Relaxed structures: ScAuS2

The crystal structure of ScAuS2 was changed from R-3m to R3m or P3m1. The composition was held, and the atoms and the lattice relaxed within each structure's symmetry.

ScAuS2 (R-3m), relaxed in HSE06 (VASP):
{"group": "R-3m", "cell": {"a": 3.821, "c": 21.837}, "sites": [["Au", "3a", 0, 0, 0], ["S", "6c", 0, 0, 0.1049], ["Sc", "3b", 0, 0, 0.5]]}

ScAuS2 (R-3m), relaxed in AM05 (VASP):
{"group": "R-3m", "cell": {"a": 3.774, "c": 21.744}, "sites": [["Au", "3a", 0, 0, 0], ["S", "6c", 0, 0, 0.1044], ["Sc", "3b", 0, 0, 0.5]]}

ScAuS2 (R-3m), relaxed in vdW-DF3-opt1 (Quantum ESPRESSO):
{"group": "R-3m", "cell": {"a": 3.733, "c": 21.985}, "sites": [["Au", "3a", 0, 0, 0], ["S", "6c", 0, 0, 0.1043], ["Sc", "3b", 0, 0, 0.5]]}

ScAuS2 (R3m), unstable to distortion according to a learned potential, relaxed in HSE06 (VASP):
{"group": "R3m", "cell": {"a": 3.75, "c": 20.359}, "sites": [["Au", "3a", 0, 0, 0.9995], ["S", "3a", 0, 0, 0.4121], ["S", "3a", 0, 0, 0.8846], ["Sc", "3a", 0, 0, 0.1516]]}

ScAuS2 (R3m), unstable to distortion according to a learned potential, relaxed in AM05 (VASP):
{"group": "R3m", "cell": {"a": 3.714, "c": 20.038}, "sites": [["Au", "3a", 0, 0, 0.0013], ["S", "3a", 0, 0, 0.4099], ["S", "3a", 0, 0, 0.8855], ["Sc", "3a", 0, 0, 0.1511]]}

ScAuS2 (R3m), unstable to distortion according to a learned potential, relaxed in vdW-DF3-opt1 (Quantum ESPRESSO):
{"group": "R3m", "cell": {"a": 3.699, "c": 20.305}, "sites": [["Au", "3a", 0, 0, 0.0001], ["S", "3a", 0, 0, 0.4115], ["S", "3a", 0, 0, 0.8851], ["Sc", "3a", 0, 0, 0.1511]]}

ScAuS2 (P3m1), unstable to distortion according to a learned potential, relaxed in PBEsol (Quantum ESPRESSO):
{"group": "P3m1", "cell": {"a": 3.797, "c": 6.37}, "sites": [["Au", "1a", 0, 0, 0.0132], ["S", "1a", 0, 0, 0.6465], ["S", "1c", "2/3", "1/3", 0.2196], ["Sc", "1b", "1/3", "2/3", 0.4397]]}

ScAuS2 (P3m1), unstable to distortion according to a learned potential, relaxed in r2SCAN (VASP):
{"group": "P3m1", "cell": {"a": 3.787, "c": 6.663}, "sites": [["Au", "1a", 0, 0, 0.9954], ["S", "1a", 0, 0, 0.6482], ["S", "1c", "2/3", "1/3", 0.2293], ["Sc", "1b", "1/3", "2/3", 0.446]]}

ScAuS2 (P3m1), unstable to distortion according to a learned potential, relaxed in AM05 (VASP):
{"group": "P3m1", "cell": {"a": 3.814, "c": 6.348}, "sites": [["Au", "1a", 0, 0, 0.0147], ["S", "1a", 0, 0, 0.6467], ["S", "1c", "2/3", "1/3", 0.2182], ["Sc", "1b", "1/3", "2/3", 0.4393]]}

ScAuS2 (P3m1), unstable to distortion according to a learned potential, relaxed in vdW-DF3-opt1 (Quantum ESPRESSO):
{"group": "P3m1", "cell": {"a": 3.769, "c": 6.555}, "sites": [["Au", "1a", 0, 0, 0.0026], ["S", "1a", 0, 0, 0.6468], ["S", "1c", "2/3", "1/3", 0.2266], ["Sc", "1b", "1/3", "2/3", 0.4429]]}
